Relaxed structures: NaBaAgVSe4

In NaBaAgVSe4, every Na atom was replaced by Li, K or Rb. Each began in the structure of NaBaAgVSe4, and the atoms and the lattice relaxed within its symmetry.

LiBaAgVSe4 (I-4), spin-polarized, relaxed in PBEsol:
{"group": "I-4", "cell": {"a": 6.978, "c": 8.224}, "sites": [["Ag", "2b", 0, 0, 0.5], ["Ba", "2d", 0, 0.5, 0.75], ["Li", "2a", 0, 0, 0], ["Se", "8g", 0.1908, 0.3047, 0.0871], ["V", "2c", 0, 0.5, 0.25]]}

LiBaAgVSe4 (I-4), spin-polarized, relaxed in HSE06:
{"group": "I-4", "cell": {"a": 7.036, "c": 8.518}, "sites": [["Ag", "2b", 0, 0, 0.5], ["Ba", "2d", 0, 0.5, 0.75], ["Li", "2a", 0, 0, 0], ["Se", "8g", 0.1844, 0.3039, 0.0892], ["V", "2c", 0, 0.5, 0.25]]}

KBaAgVSe4 (I-4), spin-polarized, relaxed in PBEsol:
{"group": "I-4", "cell": {"a": 7.55, "c": 7.845}, "sites": [["Ag", "2b", 0, 0, 0.5], ["Ba", "2d", 0, 0.5, 0.75], ["K", "2a", 0, 0, 0], ["Se", "8g", 0.1585, 0.709, 0.4069], ["V", "2c", 0, 0.5, 0.25]]}

KBaAgVSe4 (I-4), spin-polarized, relaxed in HSE06:
{"group": "I-4", "cell": {"a": 7.659, "c": 8.063}, "sites": [["Ag", "2b", 0, 0, 0.5], ["Ba", "2d", 0, 0.5, 0.75], ["K", "2a", 0, 0, 0], ["Se", "8g", 0.1583, 0.7052, 0.4056], ["V", "2c", 0, 0.5, 0.25]]}

RbBaAgVSe4 (I-4), spin-polarized, relaxed in PBEsol:
{"group": "I-4", "cell": {"a": 7.697, "c": 7.778}, "sites": [["Ag", "2b", 0, 0, 0.5], ["Ba", "2d", 0, 0.5, 0.75], ["Rb", "2a", 0, 0, 0], ["Se", "8g", 0.1489, 0.7106, 0.4072], ["V", "2c", 0, 0.5, 0.25]]}

RbBaAgVSe4 (I-4), spin-polarized, relaxed in r2SCAN+rVV10:
{"group": "I-4", "cell": {"a": 7.728, "c": 7.835}, "sites": [["Ag", "2b", 0, 0, 0.5], ["Ba", "2d", 0, 0.5, 0.75], ["Rb", "2a", 0, 0, 0], ["Se", "8g", 0.153, 0.7125, 0.4031], ["V", "2c", 0, 0.5, 0.25]]}

RbBaAgVSe4 (I-4), spin-polarized, relaxed in HSE06:
{"group": "I-4", "cell": {"a": 7.829, "c": 7.978}, "sites": [["Ag", "2b", 0, 0, 0.5], ["Ba", "2d", 0, 0.5, 0.75], ["Rb", "2a", 0, 0, 0], ["Se", "8g", 0.1474, 0.7063, 0.4071], ["V", "2c", 0, 0.5, 0.25]]}
